Relaxed structures: TaSe2

In TaSe2, a fraction x of the Se atoms was replaced by Te. Every composition used one cell of 12 atoms with 8 of these sites, and the atoms and the lattice relaxed.

Ta4TeSe7 (P3m1), unstable to distortion according to a learned potential, relaxed in r2SCAN+D3(BJ):
{"group": "P3m1", "cell": {"a": 7.016, "c": 6.413}, "sites": [["Se", "1b", "1/3", "2/3", 0.2628], ["Se", "3d", 0.3336, 0.1668, 0.2538], ["Se", "3d", 0.5005, 0.001, 0.7491], ["Ta", "1c", "2/3", "1/3", 0.0018], ["Ta", "3d", 0.1697, 0.3395, 0.0044], ["Te", "1a", 0, 0, 0.7135]]}

Ta4TeSe7 (P3m1), unstable to distortion according to a learned potential, relaxed in rVV10:
{"group": "P3m1", "cell": {"a": 7.102, "c": 6.468}, "sites": [["Se", "1a", 0, 0, 0.2682], ["Se", "3d", 0.0004, 0.5002, 0.2569], ["Se", "3d", 0.1672, 0.3344, 0.7447], ["Ta", "1b", "1/3", "2/3", 0.0012], ["Ta", "3d", 0.3254, 0.1627, 0.0047], ["Te", "1c", "2/3", "1/3", 0.7116]]}

Ta4TeSe7 (P3m1), unstable to distortion according to a learned potential, relaxed in HSE06+D3(BJ):
{"group": "P3m1", "cell": {"a": 6.851, "c": 6.132}, "sites": [["Se", "1b", "1/3", "2/3", 0.2785], ["Se", "3d", 0.3346, 0.1673, 0.2691], ["Se", "3d", 0.5004, 0.0008, 0.733], ["Ta", "1c", "2/3", "1/3", 0.9997], ["Ta", "3d", 0.1696, 0.3392, 0.0051], ["Te", "1a", 0, 0, 0.7002]]}

Ta4Te5Se3 (Cm), unstable to distortion according to a learned potential, relaxed in rVV10:
{"group": "Cm", "cell": {"a": 12.656, "b": 7.313, "c": 6.821, "beta": 91.57}, "sites": [["Se", "2a", 0.1633, 0, 0.7512], ["Se", "2a", 0.1643, 0.5, 0.7646], ["Se", "2a", 0.3371, 0, 0.2307], ["Ta", "2a", 0.0021, 0.5, 0.9989], ["Ta", "2a", 0.0068, 0, 0.9962], ["Ta", "4b", 0.2454, 0.2416, 0.9953], ["Te", "2a", 0.3361, 0.5, 0.261], ["Te", "4b", 0.0875, 0.2507, 0.2785], ["Te", "4b", 0.4122, 0.2493, 0.725]]}

Ta4Te5Se3 (Cm), unstable to distortion according to a learned potential, relaxed in HSE06+D3(BJ):
{"group": "Cm", "cell": {"a": 12.165, "b": 7.034, "c": 6.436, "beta": 91.21}, "sites": [["Se", "2a", 0.1641, 0.5, 0.7544], ["Se", "2a", 0.3352, 0, 0.2494], ["Se", "2a", 0.3359, 0.5, 0.2593], ["Ta", "2a", 0.496, 0.5, 0.004], ["Ta", "2a", 0.4987, 0, 0.9995], ["Ta", "4b", 0.2527, 0.2564, 0.0055], ["Te", "2a", 0.1656, 0, 0.7238], ["Te", "4b", 0.0869, 0.2519, 0.2889], ["Te", "4b", 0.4127, 0.2496, 0.7103]]}

Ta2Te3Se (P-3m1), relaxed in rVV10:
{"group": "P-3m1", "cell": {"a": 7.361, "c": 6.903}, "sites": [["Se", "2d", "1/3", "2/3", 0.7719], ["Ta", "1a", 0, 0, 0], ["Ta", "3e", 0, 0.5, 0], ["Te", "6i", 0.1674, 0.3348, 0.2709]]}

Ta2Te3Se (P-3m1), relaxed in HSE06+D3(BJ):
{"group": "P-3m1", "cell": {"a": 7.075, "c": 6.499}, "sites": [["Se", "2d", "1/3", "2/3", 0.2434], ["Ta", "1a", 0, 0, 0], ["Ta", "3e", 0, 0.5, 0], ["Te", "6i", 0.168, 0.336, 0.716]]}
